Orthorhombic Ta5Re6Si from first principles

This crystal was built from V5Mn6Si (Cmmm) by replacing Mn by Re, then replacing V by Ta.

VASP relaxed the cell in r2SCAN, with PBE PAW potentials (Si, Ta_pv, Re), a 500 eV cutoff, Gaussian smearing of 0.1 eV. A copy was also relaxed with PBEsol (VASP), the machine-learned potential PET-MAD-S 1.6 and N12 (VASP).

Computing times, on virtual CPUs of a shared Intel Xeon server
Method | k-points | One run
r2SCAN (VASP) | 8×8×5 | 2.1 min on 16 CPUs
PBEsol (VASP) | 8×8×5 | 2.5 min on 6 CPUs
N12 (VASP) | 8×8×5 | 2.9 min on 8 CPUs
PET-MAD-S 1.6 | n/a | under 1 s on 1 CPU
One run is the wall time to compute the 12-atom cell from scratch, at fixed geometry with those k-points, plus any analysis of its bands, orbitals and charges, which differs between methods.

N12 is a nonseparable gradient functional of the Minnesota family, fitted to molecules and solids. The density of states is a broadened average over interpolated bands, and can be 20% or more from the value at the Fermi level itself.

data_Ta5Re6Si
_symmetry_space_group_name_H-M 'Cmmm'
_symmetry_Int_Tables_number 65
_cell_length_a 4.472
_cell_length_b 13.408
_cell_length_c 6.311
_cell_angle_alpha 90
_cell_angle_beta 90
_cell_angle_gamma 90
loop_
_atom_site_label
_atom_site_fract_x
_atom_site_fract_y
_atom_site_fract_z
Si1 0 0 0.5
Ta1 0 0 0
Ta2 0 0.3337 0
Ta3 0 0.3358 0.5
Re1 0 0.5 0.2527
Re2 0 0.1659 0.2523

Property | r2SCAN | PBEsol | PET-MAD-S 1.6 | N12
Formation energy (eV/atom) | −0.417 | −0.345 | −0.407 | −0.352
Volume per atom (Å³) | 15.77 | 15.54 | 15.67 | 15.48
Bulk modulus (GPa) | n/a | n/a | 209 | n/a
Density of states within 0.4 eV of E_F (states/eV per atom) | 0.40 | 0.43 | n/a | 0.44

It has no band gap in r2SCAN, and the states at the Fermi level are mainly Re d.

At 0 K, PET-MAD-S 1.6 finds no imaginary vibration in a supercell of 24 atoms.